Computed properties of Ta4ZnAlN2 (P-6m2)

This crystal was modelled from V4ZnAlN2 (P-6m2) by replacing V by Ta.

Method
The DFT code relaxed the cell in r2SCAN, with the DFT code's soft PAW datasets, plane waves to 500 eV, Gaussian smearing of 0.1 eV. A copy was also relaxed with the hybrid HSE06, PBEsol and the machine-learned potential PET-OMat-S.

Computing times, on virtual CPUs of a shared AMD EPYC server
Method | k-points | One run
r2SCAN | 16×16×3 | 70 s on 1 CPU
PBEsol | 16×16×3 | 33 s on 1 CPU
r2SCAN+D3(BJ)-ATM+SOC | 16×16×3 | 2.2 min on 1 CPU
HSE06 | 13×13×3 | 29 s on 8 CPUs
HSEsol | 13×13×3 | 34 s on 6 CPUs
PET-OMat-S | n/a | under 1 s on 1 CPU
One run is the wall time to compute the 8-atom cell from scratch, at fixed geometry with those k-points, plus any analysis of its bands, orbitals and charges, which differs between methods.

HSE06 tends to make a metal's bands too wide and its moments too large, so a GGA is often nearer to measurement. The density of states is a broadened average over interpolated bands, and can be 20% or more from the value at the Fermi level itself.

Structure
The crystal is hexagonal, P-6m2 (No. 187), with a = 2.959 Å, c = 14.472 Å. Its sites are N 2h (1/3, 2/3, 0.2504); Al 1b (0, 0, 1/2); Ta 2i (2/3, 1/3, 0.3449), 2g (0, 0, 0.1549); Zn 1e (2/3, 1/3, 0).

Properties
Property | Method and value
Formation energy (eV/atom) | r2SCAN gives −0.654, HSE06 gives −0.646, PBEsol gives −0.659, PET-OMat-S gives −0.584
Volume per atom (Å³) | r2SCAN gives 13.72, HSE06 gives 13.70, PBEsol gives 13.56, PET-OMat-S gives 14.02
Bulk modulus (GPa) | PBEsol gives 222, PET-OMat-S gives 179
Density of states at E_F (states/eV per atom) | r2SCAN gives 0.38, HSE06 gives 0.30, PBEsol gives 0.49
Shear modulus (GPa) | PBEsol gives 92, PET-OMat-S gives 70
Debye temperature from elasticity (K) | PBEsol gives 372, PET-OMat-S gives 327
Highest phonon at Γ (cm⁻¹) | PBEsol gives 611, PET-OMat-S gives 593

It has no band gap in r2SCAN, and the states at the Fermi level are mainly Ta d. It has none in HSE06 or HSEsol either.

Stability
At 0 K, PBEsol finds an imaginary vibration in a supercell of 400 atoms, which may only come from too few k-points.